Relaxed structures: ZnIn3AsSe4

The Zn and In atoms of ZnIn3AsSe4 were arranged in different patterns on the sites that they share. All patterns used one cell of 18 atoms with 8 of these sites, and the atoms and the lattice relaxed.

ZnIn3AsSe4 (P1), P1 order with 50% unlike pairs, relaxed in HSE06 (VASP):
18
Lattice="-2.9576 6.557 -0.0126 -2.9492 0.037 6.5779 8.8196 6.5475 0.0002" pbc="T T T"
Zn 0.002 0.009 0
Zn 2.933 6.561 -0.006
Se 1.542 1.813 0.773
Se 4.473 8.366 0.767
In 0.116 3.933 1.283
In 3.047 10.485 1.277
Se 1.521 6.018 1.965
Se 4.452 12.57 1.959
Se -1.469 3.125 3.24
Se 1.462 9.677 3.233
In -2.863 5.245 3.946
In 3.026 5.24 3.952
Se -1.293 7.244 4.539
Se 4.596 7.239 4.545
In 0.06 2.588 5.326
In 2.991 9.14 5.32
As -4.44 4.704 5.948
As 1.448 4.699 5.954

ZnIn3AsSe4 (P1), P1 order with 50% unlike pairs, relaxed in PBEsol (Quantum ESPRESSO):
18
Lattice="-2.9102 6.471 -0.0069 -2.8964 0.0446 6.4953 8.6558 6.4515 0.0056" pbc="T T T"
Zn -0.021 0.038 0.021
Zn 2.851 6.499 0.021
Se 1.567 1.744 0.829
Se 4.44 8.205 0.828
In 0.12 3.861 1.277
In 2.993 10.322 1.276
Se 1.435 6.006 1.96
Se 4.308 12.467 1.96
Se -1.514 3.007 3.172
Se 1.359 9.468 3.172
In -2.794 5.19 3.889
In 2.989 5.181 3.895
Se -1.191 7.175 4.437
Se 4.592 7.165 4.444
In 0.051 2.543 5.243
In 2.923 9.004 5.242
As -4.384 4.676 5.882
As 1.399 4.666 5.888

ZnIn3AsSe4 (P1), P1 order with 50% unlike pairs, relaxed in r2SCAN (VASP):
18
Lattice="-2.9489 6.5376 -0.0038 -2.9401 0.0459 6.5676 8.7846 6.524 0.0058" pbc="T T T"
Zn 0.004 0.012 0.002
Zn 2.922 6.543 0.003
Se 1.544 1.79 0.793
Se 4.462 8.32 0.794
In 0.112 3.918 1.287
In 3.03 10.449 1.288
Se 1.505 6.023 1.961
Se 4.422 12.554 1.962
Se -1.487 3.097 3.233
Se 1.431 9.628 3.234
In -2.852 5.241 3.943
In 3.015 5.234 3.948
Se -1.264 7.234 4.534
Se 4.603 7.227 4.539
In 0.056 2.582 5.321
In 2.974 9.113 5.322
As -4.437 4.71 5.945
As 1.43 4.703 5.95

ZnIn3AsSe4 (P1), P1 order with 44% unlike pairs, relaxed in HSE06 (VASP):
18
Lattice="-2.9448 6.567 -0.0238 -2.9578 0.0163 6.5642 8.838 6.5828 -0.0238" pbc="T T T"
Se 4.617 8.492 0.7
Se 1.602 1.895 0.811
In 0 3.951 1.263
In 3.117 10.511 1.373
Se 1.477 6.023 2.014
Se 4.486 12.602 2.062
Se -1.539 3.232 3.246
Se 1.528 9.69 3.269
Zn -2.868 5.231 3.942
In 3.114 5.244 3.929
Se -1.416 7.206 4.425
Se 4.498 7.358 4.5
In -0.003 2.593 5.233
Zn 2.973 9.199 5.259
As -4.376 4.516 5.744
As 1.551 4.585 5.927
In 0.028 6.633 6.505
In 2.981 13.075 6.501

ZnIn3AsSe4 (P1), P1 order with 44% unlike pairs, relaxed in PBEsol (Quantum ESPRESSO):
18
Lattice="-2.891 6.4806 -0.0235 -2.9073 0.0145 6.48 8.6801 6.4977 -0.0282" pbc="T T T"
In -2.854 6.402 -0.019
Se 4.622 8.353 0.737
Se 1.64 1.848 0.875
In 0.005 3.889 1.248
In 3.088 10.352 1.38
Se 1.38 6.02 2.018
Se 4.352 12.506 2.074
Se -1.597 3.14 3.175
Se 1.447 9.489 3.215
Zn -2.801 5.182 3.87
In 3.073 5.193 3.863
Se -1.34 7.12 4.292
Se 4.471 7.312 4.38
In -0.028 2.539 5.146
Zn 2.899 9.057 5.172
As -4.304 4.445 5.634
As 1.527 4.513 5.855
In 0.016 6.556 6.436

ZnIn3AsSe4 (P1), P1 order with 44% unlike pairs, relaxed in r2SCAN (VASP):
18
Lattice="-2.9331 6.552 -0.0235 -2.946 0.0165 6.5501 8.8018 6.5672 -0.024" pbc="T T T"
Se 4.63 8.464 0.703
Se 1.616 1.887 0.833
In -0.003 3.942 1.259
In 3.113 10.476 1.379
Se 1.453 6.033 2.017
Se 4.453 12.591 2.076
Se -1.565 3.219 3.232
Se 1.512 9.645 3.27
Zn -2.864 5.221 3.931
In 3.108 5.239 3.919
Se -1.406 7.18 4.391
Se 4.492 7.364 4.477
In -0.011 2.581 5.212
Zn 2.962 9.179 5.246
As -4.362 4.503 5.718
As 1.549 4.567 5.915
In -5.835 6.482 6.518
In 0.029 6.617 6.489

ZnIn3AsSe4 (P1), P1 order with 39% unlike pairs, relaxed in HSE06 (VASP):
18
Lattice="-2.9469 6.5611 -0.0128 -2.9519 0.0309 6.5916 8.8228 6.5673 -0.0082" pbc="T T T"
In 3.015 6.59 -0.002
Se 4.618 8.488 0.704
Se 1.534 1.819 0.787
In 0.049 3.924 1.23
In 3.092 10.488 1.368
Se 4.459 12.616 1.946
Se 1.486 6.001 2.042
Se -1.492 3.146 3.241
Se 1.539 9.691 3.302
In -2.972 5.207 3.987
In 3.174 5.279 3.965
Se -1.358 7.259 4.472
Se 4.55 7.347 4.599
In -0.023 2.593 5.33
Zn 3.017 9.163 5.269
As -4.547 4.61 5.941
As 1.556 4.586 5.928
Zn 5.872 6.592 6.54

ZnIn3AsSe4 (P1), P1 order with 39% unlike pairs, relaxed in PBEsol (Quantum ESPRESSO):
18
Lattice="-2.894 6.4709 -0.0048 -2.8972 0.039 6.5099 8.6585 6.4744 0.0001" pbc="T T T"
In 2.952 6.51 0.018
Se 1.552 1.753 0.844
Se 4.622 8.342 0.755
In 0.05 3.86 1.227
In 3.059 10.322 1.378
Se 4.314 12.52 1.948
Se 1.395 5.991 2.055
Se -1.546 3.028 3.172
Se 1.466 9.487 3.266
In -2.909 5.158 3.938
In 3.139 5.226 3.908
Se -1.262 7.189 4.347
Se 4.532 7.297 4.51
In -0.042 2.536 5.245
Zn 2.948 9.027 5.201
As 1.531 4.517 5.857
As -4.504 4.565 5.874
Zn 5.741 6.539 6.495

ZnIn3AsSe4 (P1), P1 order with 39% unlike pairs, relaxed in r2SCAN (VASP):
18
Lattice="-2.9355 6.5396 -0.0058 -2.9396 0.0381 6.5805 8.7856 6.5443 -0.0011" pbc="T T T"
In 3.005 6.569 0.006
Se 4.631 8.451 0.724
Se 1.533 1.794 0.802
In 0.042 3.908 1.231
In 3.087 10.446 1.382
Se 4.426 12.601 1.949
Se 1.462 6.003 2.052
Se -1.513 3.114 3.23
Se 1.527 9.639 3.316
In -2.964 5.2 3.982
In 3.169 5.273 3.964
Se -1.33 7.246 4.446
Se 4.545 7.35 4.598
In -0.027 2.579 5.318
Zn 3.002 9.142 5.276
As -4.548 4.609 5.934
As 1.552 4.569 5.923
Zn 5.841 6.582 6.538
